Orthorhombic CsCuCdSe2 from first principles

The starting structure is a calculated one, made by putting other elements into a structure from the Materials Project or the Crystallography Open Database and relaxing it with the learned potential PET-OMat.

How was it computed?
r2SCAN: meta-GGA DFT (our DFT code), gave the structure
HSE06: hybrid DFT (our DFT code), at the r2SCAN geometry
PBEsol: plane-wave DFT (our DFT code), relaxed for itself

Computing times, on virtual CPUs of a shared AMD EPYC server
Method | k-points | One run
r2SCAN (our DFT code) | 4×4×4 | 86 s on 1 CPU
PBEsol (our DFT code) | 4×4×4 | 41 s on 1 CPU
TPSS (VASP) | 4×4×4 | not given
PBE0 (VASP) | 3×3×2 | not given
HSE06 (our DFT code) | 3×3×2 | 47 s on 2 CPUs
One run is the wall time to compute the 10-atom cell from scratch, at fixed geometry with those k-points, plus any analysis of its bands, orbitals and charges, which differs between methods.

What does the calculation predict?
Property | Method and value
Band gap (eV) | r2SCAN gives 2.10, HSE06 gives 2.76, PBEsol gives 1.67
Formation energy (eV/atom) | r2SCAN gives −0.836, PBEsol gives −0.655
Volume per atom (Å³) | r2SCAN gives 30.04, PBEsol gives 28.49
Mean static permittivity | r2SCAN gives 9.7, PBEsol gives 10.8
Bulk modulus (GPa) | PBEsol gives 20
Harmonic-mean electron mass (m_e) | r2SCAN gives 0.293, PBEsol gives 0.254

In r2SCAN the gap is indirect; the valence edge is mainly Cu d and Se p. AK13 in the program VASP disagrees on the harmonic-mean electron mass, giving 0.612 m_e.

What is known of its stability?
At 0 K, r2SCAN finds a vibration that is very soft or unstable.

Where are the atoms?
The crystal is orthorhombic (Cmme). Its primitive cell in POSCAR format:
CsCuCdSe2
1.0
3.3424 -7.3452 0
3.3424 7.3452 0
0 0 6.1176
Cu Se Cd Cs
2 4 2 2
Direct
0 0 0
0.5 0.5 0
0.8931 0.1069 0.7338
0.1069 0.8931 0.2662
0.6069 0.3931 0.7338
0.3931 0.6069 0.2662
0.25 0.25 0.5
0.75 0.75 0.5
0.75 0.25 0.2402
0.25 0.75 0.7598